Relaxed structures: Ni3Ga

A uniaxial stress strained Ni3Ga along [110]. Positive strain is tensile. The atoms and the rest of the lattice relaxed, so that the only stress is the imposed one.

Ni3Ga (I4/mmm), relaxed in SOGGA11 (VASP):
{"group": "I4/mmm", "cell": {"a": 3.762, "c": 6.97}, "sites": [["Ga", "2b", 0, 0, 0.5], ["Ni", "2a", 0, 0, 0], ["Ni", "4d", 0, 0.5, 0.25]]}

Ni3Ga (I4/mmm), -1.5% uniaxial strain along [110], relaxed in r2SCAN (our DFT code):
{"group": "Fmmm", "cell": {"a": 5.073, "b": 5.131, "c": 6.771}, "sites": [["Ga", "4b", 0, 0, 0.5], ["Ni", "4a", 0, 0, 0], ["Ni", "8f", 0.25, 0.25, 0.25]]}

Ni3Ga (I4/mmm), -1.5% uniaxial strain along [110], relaxed in PBEsol (our DFT code):
{"group": "Fmmm", "cell": {"a": 5.045, "b": 5.104, "c": 6.8}, "sites": [["Ga", "4b", 0, 0, 0.5], ["Ni", "4a", 0, 0, 0], ["Ni", "8f", 0.25, 0.25, 0.25]]}

Ni3Ga (I4/mmm), -1.5% uniaxial strain along [110], relaxed in SOGGA11 (VASP):
{"group": "Fmmm", "cell": {"a": 5.241, "b": 5.305, "c": 7.069}, "sites": [["Ga", "4b", 0, 0, 0.5], ["Ni", "4a", 0, 0, 0], ["Ni", "8f", 0.25, 0.25, 0.25]]}

Ni3Ga (I4/mmm), -1.5% uniaxial strain along [110], relaxed in HSE06 (our DFT code):
{"group": "Fmmm", "cell": {"a": 5.165, "b": 5.231, "c": 6.554}, "sites": [["Ga", "4b", 0, 0, 0.5], ["Ni", "4a", 0, 0, 0], ["Ni", "8f", 0.25, 0.25, 0.25]]}

Ni3Ga (I4/mmm), -1.5% uniaxial strain along [110], relaxed in HISS (our DFT code):
{"group": "Fmmm", "cell": {"a": 5.16, "b": 5.221, "c": 6.47}, "sites": [["Ga", "4b", 0, 0, 0.5], ["Ni", "4a", 0, 0, 0], ["Ni", "8f", 0.25, 0.25, 0.25]]}

Ni3Ga (I4/mmm), -0.75% uniaxial strain along [110], relaxed in r2SCAN (our DFT code):
{"group": "Fmmm", "cell": {"a": 5.112, "b": 5.142, "c": 6.719}, "sites": [["Ga", "4b", 0, 0, 0.5], ["Ni", "4a", 0, 0, 0], ["Ni", "8f", 0.25, 0.25, 0.25]]}

Ni3Ga (I4/mmm), -0.75% uniaxial strain along [110], relaxed in PBEsol (our DFT code):
{"group": "Fmmm", "cell": {"a": 5.083, "b": 5.114, "c": 6.749}, "sites": [["Ga", "4b", 0, 0, 0.5], ["Ni", "4a", 0, 0, 0], ["Ni", "8f", 0.25, 0.25, 0.25]]}

Ni3Ga (I4/mmm), -0.75% uniaxial strain along [110], relaxed in SOGGA11 (VASP):
{"group": "Fmmm", "cell": {"a": 5.281, "b": 5.313, "c": 7.019}, "sites": [["Ga", "4b", 0, 0, 0.5], ["Ni", "4a", 0, 0, 0], ["Ni", "8f", 0.25, 0.25, 0.25]]}

Ni3Ga (I4/mmm), -0.75% uniaxial strain along [110], relaxed in HSE06 (our DFT code):
{"group": "Fmmm", "cell": {"a": 5.204, "b": 5.237, "c": 6.51}, "sites": [["Ga", "4b", 0, 0, 0.5], ["Ni", "4a", 0, 0, 0], ["Ni", "8f", 0.25, 0.25, 0.25]]}

Ni3Ga (I4/mmm), -0.75% uniaxial strain along [110], relaxed in HISS (our DFT code):
{"group": "Fmmm", "cell": {"a": 5.2, "b": 5.232, "c": 6.418}, "sites": [["Ga", "4b", 0, 0, 0.5], ["Ni", "4a", 0, 0, 0], ["Ni", "8f", 0.25, 0.25, 0.25]]}

Ni3Ga (I4/mmm), +0.75% uniaxial strain along [110], relaxed in r2SCAN (our DFT code):
{"group": "Fmmm", "cell": {"a": 5.159, "b": 5.189, "c": 6.619}, "sites": [["Ga", "4b", 0, 0, 0.5], ["Ni", "4a", 0, 0, 0], ["Ni", "8f", 0.25, 0.25, 0.25]]}

Ni3Ga (I4/mmm), +0.75% uniaxial strain along [110], relaxed in PBEsol (our DFT code):
{"group": "Fmmm", "cell": {"a": 5.128, "b": 5.16, "c": 6.655}, "sites": [["Ga", "4b", 0, 0, 0.5], ["Ni", "4a", 0, 0, 0], ["Ni", "8f", 0.25, 0.25, 0.25]]}

Ni3Ga (I4/mmm), +0.75% uniaxial strain along [110], relaxed in SOGGA11 (VASP):
{"group": "Fmmm", "cell": {"a": 5.326, "b": 5.361, "c": 6.924}, "sites": [["Ga", "4b", 0, 0, 0.5], ["Ni", "4a", 0, 0, 0], ["Ni", "8f", 0.25, 0.25, 0.25]]}

Ni3Ga (I4/mmm), +0.75% uniaxial strain along [110], relaxed in HSE06 (our DFT code):
{"group": "Fmmm", "cell": {"a": 5.254, "b": 5.283, "c": 6.413}, "sites": [["Ga", "4b", 0, 0, 0.5], ["Ni", "4a", 0, 0, 0], ["Ni", "8f", 0.25, 0.25, 0.25]]}

Ni3Ga (I4/mmm), +0.75% uniaxial strain along [110], relaxed in HISS (our DFT code):
{"group": "Fmmm", "cell": {"a": 5.249, "b": 5.278, "c": 6.323}, "sites": [["Ga", "4b", 0, 0, 0.5], ["Ni", "4a", 0, 0, 0], ["Ni", "8f", 0.25, 0.25, 0.25]]}

Ni3Ga (I4/mmm), +1.5% uniaxial strain along [110], relaxed in r2SCAN (our DFT code):
{"group": "Fmmm", "cell": {"a": 5.169, "b": 5.227, "c": 6.568}, "sites": [["Ga", "4b", 0, 0, 0.5], ["Ni", "4a", 0, 0, 0], ["Ni", "8f", 0.25, 0.25, 0.25]]}

Ni3Ga (I4/mmm), +1.5% uniaxial strain along [110], relaxed in PBEsol (our DFT code):
{"group": "Fmmm", "cell": {"a": 5.134, "b": 5.199, "c": 6.61}, "sites": [["Ga", "4b", 0, 0, 0.5], ["Ni", "4a", 0, 0, 0], ["Ni", "8f", 0.25, 0.25, 0.25]]}

Ni3Ga (I4/mmm), +1.5% uniaxial strain along [110], relaxed in SOGGA11 (VASP):
{"group": "Fmmm", "cell": {"a": 5.332, "b": 5.4, "c": 6.878}, "sites": [["Ga", "4b", 0, 0, 0.5], ["Ni", "4a", 0, 0, 0], ["Ni", "8f", 0.25, 0.25, 0.25]]}

Ni3Ga (I4/mmm), +1.5% uniaxial strain along [110], relaxed in HSE06 (our DFT code):
{"group": "Fmmm", "cell": {"a": 5.261, "b": 5.322, "c": 6.367}, "sites": [["Ga", "4b", 0, 0, 0.5], ["Ni", "4a", 0, 0, 0], ["Ni", "8f", 0.25, 0.25, 0.25]]}

Ni3Ga (I4/mmm), +1.5% uniaxial strain along [110], relaxed in HISS (our DFT code):
{"group": "Fmmm", "cell": {"a": 5.272, "b": 5.318, "c": 6.252}, "sites": [["Ga", "4b", 0, 0, 0.5], ["Ni", "4a", 0, 0, 0], ["Ni", "8f", 0.25, 0.25, 0.25]]}

Ni3Ga (I4/mmm), +1.5% uniaxial strain along [110], other dimensions held, relaxed in r2SCAN (our DFT code):
{"group": "Fmmm", "cell": {"a": 5.15, "b": 5.227, "c": 6.67}, "sites": [["Ga", "4b", 0, 0, 0.5], ["Ni", "4a", 0, 0, 0], ["Ni", "8f", 0.25, 0.25, 0.25]]}

Ni3Ga (I4/mmm), +1.5% uniaxial strain along [110], other dimensions held, relaxed in PBEsol (our DFT code):
{"group": "Fmmm", "cell": {"a": 5.122, "b": 5.199, "c": 6.701}, "sites": [["Ga", "4b", 0, 0, 0.5], ["Ni", "4a", 0, 0, 0], ["Ni", "8f", 0.25, 0.25, 0.25]]}

Ni3Ga (I4/mmm), +1.5% uniaxial strain along [110], other dimensions held, relaxed in SOGGA11 (VASP):
{"group": "Fmmm", "cell": {"a": 5.321, "b": 5.4, "c": 6.97}, "sites": [["Ga", "4b", 0, 0, 0.5], ["Ni", "4a", 0, 0, 0], ["Ni", "8f", 0.25, 0.25, 0.25]]}

Ni3Ga (I4/mmm), +1.5% uniaxial strain along [110], other dimensions held, relaxed in HSE06 (our DFT code):
{"group": "Fmmm", "cell": {"a": 5.244, "b": 5.322, "c": 6.464}, "sites": [["Ga", "4b", 0, 0, 0.5], ["Ni", "4a", 0, 0, 0], ["Ni", "8f", 0.25, 0.25, 0.25]]}

Ni3Ga (I4/mmm), +1.5% uniaxial strain along [110], other dimensions held, relaxed in HISS (our DFT code):
{"group": "Fmmm", "cell": {"a": 5.239, "b": 5.318, "c": 6.372}, "sites": [["Ga", "4b", 0, 0, 0.5], ["Ni", "4a", 0, 0, 0], ["Ni", "8f", 0.25, 0.25, 0.25]]}
